Crystal record: In2Al2Sb3As (Fmm2)

This crystal was built from InAlSb2 (P-4m2; itself made from AlSb by substitution) by replacing 25% of the Sb by As in an ordered pattern.

How was it computed?
PBE: plane-wave DFT (VASP), gave the structure
HSE06@PBE: hybrid DFT (GPAW), at the PBE geometry
PET-OMAD-S: machine-learned potential, relaxed for itself

Computing times, on virtual CPUs of a shared server
Method | k-points | One run
PBE (VASP) | 4×4×4 | not given
HSE06@PBE (GPAW) | 2×2×2 | 1.8 min on 2 CPUs
PET-OMAD-S | n/a | under 1 s on 1 CPU
One run is the wall time to compute the 8-atom cell from scratch, at fixed geometry with those k-points, plus any analysis of its bands, orbitals and charges, which differs between methods.

Where are the atoms?
data_In2Al2Sb3As
_symmetry_space_group_name_H-M 'Fmm2'
_symmetry_Int_Tables_number 42
_cell_length_a 8.893
_cell_length_b 8.934
_cell_length_c 12.617
_cell_angle_alpha 90
_cell_angle_beta 90
_cell_angle_gamma 90
loop_
_atom_site_label
_atom_site_fract_x
_atom_site_fract_y
_atom_site_fract_z
Al1 0.2635 0 0.2544
In1 0 0.261 0.4955
As1 0 0 0.8657
Sb1 0 0 0.3658
Sb2 0.25 0.25 0.1343

Al has 1 As at 2.53 and 3 Sb at 2.70 to 2.73 Å; In has 1 As at 2.69 and 3 Sb at 2.83 to 2.85 Å.

What does the calculation predict?
Method | Band gap (eV) | Formation energy (eV/atom) | Volume per atom (Å³) | Bulk modulus (GPa)
PBE | 0.21 | −0.176 | 31.33 | n/a
HSE06@PBE | 0.80 | n/a | n/a | n/a
PET-OMAD-S | n/a | −0.135 | 29.99 | 50

The PBE gap is so narrow that the bands may be crossed or inverted.

What is known of its stability?
At 0 K, PBE finds no imaginary vibration at the zone centre. Its PBE energy of mixing from InAlSb2 and InAlAs2 in the P-4m2 structure is +12 meV/atom.